Relaxed structures: As2Se5

In As2Se5, one As atom in 12 was replaced by Si, P or Sn. All runs used one cell of 42 atoms, in which the atoms and the lattice relaxed.

As2Se5 (Fdd2), relaxed in mBEEF (VASP) (doubtful: it relaxed to a cell whose proportions differ from the given one's by over 8%):
{"group": "Fdd2", "cell": {"a": 11.573, "b": 29.584, "c": 6.469}, "sites": [["As", "16b", 0.058, 0.3937, 0.4677], ["Se", "8a", 0, 0, 0.7365], ["Se", "16b", 0.0184, 0.1052, 0.3113], ["Se", "16b", 0.1094, 0.2176, 0.1968]]}

P substituting for As in As2Se5 (Fdd2), 1 in 12, relaxed in PBEsol (our DFT code) (doubtful):
42
Lattice="-6.3506 -0.0372 -8.9304 -5.4162 0.019 8.4009 5.911 14.1819 0.3085" pbc="T T T"
As -3.919 3.822 -7.629
As -2.794 9.957 -7.466
Se -6.085 2.975 -6.96
Se -1.048 11.358 -6.594
Se -3.052 4.12 -5.387
Se -3.894 9.799 -5.331
Se -5.663 0.138 -4.977
Se -7.539 1.019 -3.865
As -6.612 3.191 -3.442
Se -2.675 6.91 -3.311
Se 1.545 13.204 -3.069
As 0.295 11.149 -2.984
Se -4.59 6.007 -2.287
Se 2.099 9.833 -2.116
As -3.617 3.856 -1.857
Se -1.447 8.007 -1.647
As -2.629 10.104 -1.629
Se -5.744 2.907 -1.199
Se -0.773 11.393 -0.843
Se -1.548 1.108 -0.66
Se -8.244 6.838 -0.702
As -0.606 3.279 -0.272
P -5.373 11.3 -0.196
Se -4.26 13.298 -0.211
Se -2.752 4.19 0.379
Se -3.652 10.012 0.555
Se 1.559 6.044 0.839
Se -5.298 0.21 0.907
Se -7.005 7.894 0.979
Se -7.236 1.065 1.93
As -6.32 3.241 2.354
Se -2.314 6.895 2.46
As 0.663 11.243 2.859
Se 1.861 13.331 2.885
Se -4.225 6.017 3.517
As -3.298 3.842 3.92
Se -1.021 7.929 4.113
As -2.19 10.032 4.166
Se -5.445 2.948 4.594
Se -0.356 11.301 5.039
Se -2.408 4.124 6.156
Se -5.048 0.224 6.725
